Relaxed structures: Sr3CaCu2Sb2

Superlattices of Sr3CaCu2Sb2 and Sr3CaAg2Sb2 were built with (100) interfaces. Each has n planes of Cu and then n of Ag, and n was varied. Indices refer to the conventional cell of the ordered crystal (P-4m2). On the cubic axes of the simpler crystal in which Ca and Sr aren't told apart, (100) is of the type {110}. Each stands free: its atoms and lattice relaxed, so the two kinds of layer share one in-plane lattice. The two pure crystals are given unstrained, in the same structure.

Sr3CaCu2Sb2 (P-4m2), relaxed in HSE06 (VASP):
{"group": "P-4m2", "cell": {"a": 5.495, "c": 7.773}, "sites": [["Ca", "1d", 0, 0, 0.5], ["Cu", "2g", 0, 0.5, 0.258], ["Sb", "2g", 0, 0.5, 0.7401], ["Sr", "1a", 0, 0, 0], ["Sr", "1b", 0.5, 0.5, 0], ["Sr", "1c", 0.5, 0.5, 0.5]]}

Sr3CaCuAgSb2 (Pmm2), 1 + 1 superlattice, relaxed in PBEsol (VASP):
{"group": "Pmm2", "cell": {"a": 5.438, "b": 5.459, "c": 7.65}, "sites": [["Ag", "1a", 0, 0, 0.0107], ["Ca", "1c", 0.5, 0, 0.252], ["Cu", "1d", 0.5, 0.5, 0.4874], ["Sb", "1a", 0, 0, 0.4906], ["Sb", "1d", 0.5, 0.5, 0.0104], ["Sr", "1b", 0, 0.5, 0.2533], ["Sr", "1b", 0, 0.5, 0.7482], ["Sr", "1c", 0.5, 0, 0.7474]]}

Sr3CaCuAgSb2 (Pmm2), 1 + 1 superlattice, relaxed in r2SCAN (VASP):
{"group": "Pmm2", "cell": {"a": 5.514, "b": 5.533, "c": 7.768}, "sites": [["Ag", "1a", 0, 0, 0.0093], ["Ca", "1c", 0.5, 0, 0.252], ["Cu", "1d", 0.5, 0.5, 0.4881], ["Sb", "1a", 0, 0, 0.4902], ["Sb", "1d", 0.5, 0.5, 0.0112], ["Sr", "1b", 0, 0.5, 0.2531], ["Sr", "1b", 0, 0.5, 0.7484], ["Sr", "1c", 0.5, 0, 0.7476]]}

Sr3CaCuAgSb2 (Pm), 2 + 2 superlattice, relaxed in PBEsol (VASP):
{"group": "Pm", "cell": {"a": 7.649, "b": 5.449, "c": 10.896, "beta": 90.0}, "sites": [["Ag", "1a", 0.0107, 0, 0.0007], ["Ag", "1b", 0.4886, 0.5, 0.7492], ["Ca", "1a", 0.2489, 0, 0.7481], ["Ca", "1a", 0.2508, 0, 0.2518], ["Cu", "1a", 0.0126, 0, 0.4992], ["Cu", "1b", 0.4884, 0.5, 0.251], ["Sb", "1a", 0.4894, 0, 0.4997], ["Sb", "1a", 0.4909, 0, 0.0003], ["Sb", "1b", 0.0086, 0.5, 0.25], ["Sb", "1b", 0.011, 0.5, 0.75], ["Sr", "1a", 0.7477, 0, 0.252], ["Sr", "1a", 0.7524, 0, 0.7478], ["Sr", "1b", 0.2481, 0.5, 0.4976], ["Sr", "1b", 0.2521, 0.5, 0.0026], ["Sr", "1b", 0.7486, 0.5, 0.0014], ["Sr", "1b", 0.7513, 0.5, 0.4986]]}

Sr3CaCuAgSb2 (Pm), 2 + 2 superlattice, relaxed in r2SCAN (VASP):
{"group": "Pm", "cell": {"a": 7.767, "b": 5.524, "c": 11.046, "beta": 90.0}, "sites": [["Ag", "1a", 0.0091, 0, 0.9994], ["Ag", "1b", 0.4904, 0.5, 0.2507], ["Ca", "1a", 0.249, 0, 0.2519], ["Ca", "1a", 0.2508, 0, 0.7482], ["Cu", "1a", 0.0122, 0, 0.5005], ["Cu", "1b", 0.4881, 0.5, 0.7493], ["Sb", "1a", 0.4889, 0, 0.5004], ["Sb", "1a", 0.4902, 0, 0.9995], ["Sb", "1b", 0.0095, 0.5, 0.7498], ["Sb", "1b", 0.0115, 0.5, 0.2502], ["Sr", "1a", 0.7478, 0, 0.748], ["Sr", "1a", 0.7524, 0, 0.2522], ["Sr", "1b", 0.2485, 0.5, 0.5022], ["Sr", "1b", 0.2518, 0.5, 0.9976], ["Sr", "1b", 0.7485, 0.5, 0.9984], ["Sr", "1b", 0.7514, 0.5, 0.5016]]}

Sr3CaAg2Sb2 (P-4m2), relaxed in PBEsol (VASP):
{"group": "P-4m2", "cell": {"a": 5.484, "c": 7.697}, "sites": [["Ag", "2g", 0, 0.5, 0.2607], ["Ca", "1d", 0, 0, 0.5], ["Sb", "2g", 0, 0.5, 0.7402], ["Sr", "1a", 0, 0, 0], ["Sr", "1b", 0.5, 0.5, 0], ["Sr", "1c", 0.5, 0.5, 0.5]]}

Sr3CaAg2Sb2 (P-4m2), relaxed in r2SCAN (VASP):
{"group": "P-4m2", "cell": {"a": 5.559, "c": 7.818}, "sites": [["Ag", "2g", 0, 0.5, 0.259], ["Ca", "1d", 0, 0, 0.5], ["Sb", "2g", 0, 0.5, 0.7395], ["Sr", "1a", 0, 0, 0], ["Sr", "1b", 0.5, 0.5, 0], ["Sr", "1c", 0.5, 0.5, 0.5]]}
